Relaxed structures: BaMnO3

In BaMnO3, every Mn atom was replaced by Ti or Re. Each began in the structure of BaMnO3, and the atoms and the lattice relaxed within its symmetry.

BaTiO3 (P63/mmc), unstable to distortion according to a learned potential, relaxed in PBEsol (Quantum ESPRESSO):
{"group": "P6_3/mmc", "cell": {"a": 5.74, "c": 5.033}, "sites": [["Ba", "2d", "1/3", "2/3", 0.75], ["O", "6h", 0.1514, 0.3028, 0.25], ["Ti", "2a", 0, 0, 0]]}

BaTiO3 (P63/mmc), held on the lattice of BaMnO3, relaxed in PBEsol (Quantum ESPRESSO):
{"group": "P6_3/mmc", "cell": {"a": 5.653, "c": 4.849}, "sites": [["Ba", "2d", "1/3", "2/3", 0.75], ["O", "6h", 0.155, 0.31, 0.25], ["Ti", "2a", 0, 0, 0]]}
